Crystal record: FeAu3Ga2 (P4/mmm)

FeAu3Ga2 was built from FeIr3Ga2 (P4/mmm) by replacing Ir by Au.

r2SCAN: meta-GGA DFT (our DFT code), gave the structure
HSE12: hybrid DFT (our DFT code), relaxed for itself
PBEsol: plane-wave DFT (our DFT code), relaxed for itself

Computing times, on virtual CPUs of a shared AMD EPYC server
Method | k-points | One run
r2SCAN (our DFT code) | 13×13×4 | 94 s on 1 CPU
r2SCAN (VASP) | 13×13×4 | not given
PBEsol (our DFT code) | 13×13×4 | 55 s on 1 CPU
r2SCAN+rVV10 (our DFT code) | 13×13×4 | 49 s on 1 CPU
SCAN+rVV10 (VASP) | 13×13×4 | not given
HSE12 (our DFT code) | 11×11×3 | 51 s on 8 CPUs
PBEsol+DMFT (w2dynamics) | 16×16×4 | not given
One run is the wall time to compute the 6-atom cell from scratch, at fixed geometry with those k-points, plus any analysis of its bands, orbitals and charges, which differs between methods. DMFT's k-points and times are for primitive cells, which can have fewer atoms, and one run covers its bands and all the iterations of its loop.

A machine-learned potential finds that this structure, once disturbed, distorts and gains at least 45 meV per atom. r2SCAN tends to overstate a metal's moments. HSE12 tends to make a metal's bands too wide and its moments too large, so a GGA is often nearer to measurement. HSE12 is a refit of the screened hybrid HSE06, with more exact exchange. The density of states is a broadened average over interpolated bands, and can be 20% or more from the value at the Fermi level itself. Bulk FeAu3Ga2 was computed with parallel spins. At its relaxed geometry under PBEsol, the lower of two antiparallel starts ends within 15 meV per magnetic atom, so the true order is left open.

The crystal is tetragonal (P4/mmm). Its primitive cell in fractional coordinates:
a, b, c = 2.996, 2.996, 10.927 Å; α, β, γ = 90°, 90°, 90°
Fe 0 0 0
Ga 0 0 0.3298
Ga 0 0 0.6702
Au 0.5 0.5 0.5
Au 0.5 0.5 0.1598
Au 0.5 0.5 0.8402

Property | Method and value
Formation energy (eV/atom) | r2SCAN gives 0.041, PBEsol gives 0.012
Spin moment per atom (μB) | r2SCAN gives 0.54, HSE12 gives 0.57, PBEsol gives 0.49
Volume per atom (Å³) | r2SCAN gives 16.34, HSE12 gives 16.76, PBEsol gives 15.86
Density of states at E_F (states/eV per atom) | r2SCAN gives 0.42, HSE12 gives 0.24, PBEsol gives 0.51
Highest phonon at Γ (cm⁻¹) | r2SCAN gives 200, HSE12 gives 185, PBEsol gives 205

It has no band gap in r2SCAN. It has none in HSE12 either. The hybrid HSE06 in our DFT code has no result, as its relaxation didn't settle in 14 steps. Dynamical mean-field theory (PBEsol+DMFT in w2dynamics; U = 6.6 eV and J = 0.82 eV on Fe d) describes the paramagnet at 600 K. Such results depend on U and J. The paramagnet is a metal whose carriers scatter strongly off the large moments of Fe, so no mass enhancement is given. It has unscreened d moments of up to 2.7 μB.

At 0 K, r2SCAN finds a vibration that is very soft or unstable. In r2SCAN it is unstable against its elements.